CuCo2AuSn2 (P-3m1)

CuCo2AuSn2 was built from CuPd2AuSn2 (P-3m1; itself made from Pd3AuSn2 by substitution) by replacing Pd by Co.

How was it computed?
The DFT code relaxed the cell in PBE, with the DFT code's soft PAW datasets, plane waves to 420 eV, Gaussian smearing of 0.1 eV. A copy was also relaxed with the machine-learned potential PET-OMat-S.

Computing times, on virtual CPUs of a shared Intel Xeon (Granite Rapids) server
Method | k-points | One run
PBE | 10×10×7 | 57 s on 1 CPU
r2SCAN | 10×10×7 | 1.9 min on 1 CPU
PET-OMat-S | n/a | under 1 s on 1 CPU
One run is the wall time to compute the 6-atom cell from scratch, at fixed geometry with those k-points, plus any analysis of its bands, orbitals and charges, which differs between methods.

The density of states is a broadened average over interpolated bands, and can be 20% or more from the value at the Fermi level itself. The properties listed below are for a state with no moment on Co.

Where are the atoms?
data_CuCo2AuSn2
_symmetry_space_group_name_H-M 'P-3m1'
_symmetry_Int_Tables_number 164
_cell_length_a 4.445
_cell_length_b 4.445
_cell_length_c 5.43
_cell_angle_alpha 90
_cell_angle_beta 90
_cell_angle_gamma 120
loop_
_atom_site_label
_atom_site_fract_x
_atom_site_fract_y
_atom_site_fract_z
Cu1 0 0 0
Co1 0.6667 0.3333 0.2677
Sn1 0.3333 0.6667 0.2214
Au1 0 0 0.5

What is known of its stability?
At 0 K, PET-OMat-S finds no imaginary vibration in a supercell of 48 atoms. In PBE it is unstable against its elements.

What does the calculation predict?
Property | Method and value
Formation energy (eV/atom) | PBE gives 0.111, PET-OMat-S gives 0.074
Volume per atom (Å³) | PBE gives 15.49, PET-OMat-S gives 15.44
Bulk modulus (GPa) | PET-OMat-S gives 131
Density of states at E_F (states/eV per atom) | PBE gives 0.73

It has no band gap in PBE, and the states at the Fermi level are mainly Co d.